Relaxed structures: In6Sb5Bi

In In6Sb5Bi, every In atom was replaced by Al, Ga or Tl. Each began in the structure of In6Sb5Bi, and the atoms and the lattice relaxed within its symmetry.

Tl6Sb5Bi (P-4m2), held on the lattice of In6Sb5Bi, relaxed in PBE:
{"group": "P-4m2", "cell": {"a": 4.738, "c": 19.878}, "sites": [["Bi", "1a", 0, 0, 0], ["Sb", "1c", 0.5, 0.5, 0.5], ["Sb", "2e", 0, 0, 0.3352], ["Sb", "2f", 0.5, 0.5, 0.1703], ["Tl", "2g", 0, 0.5, 0.0877], ["Tl", "2g", 0, 0.5, 0.4177], ["Tl", "2g", 0, 0.5, 0.7471]]}
